Relaxed structures: VSnS4

In VSnS4, every V atom was replaced by Zr or Ta. Each began in the structure of VSnS4, and the atoms and the lattice relaxed within its symmetry.

ZrSnS4 (P-3m1), held on the lattice of VSnS4, relaxed in PBE+D3(BJ) (VASP):
{"group": "P-3m1", "cell": {"a": 3.473, "c": 11.264}, "sites": [["S", "2d", "1/3", "2/3", 0.1354], ["S", "2d", "1/3", "2/3", 0.636], ["Sn", "1b", 0, 0, 0.5], ["Zr", "1a", 0, 0, 0]]}
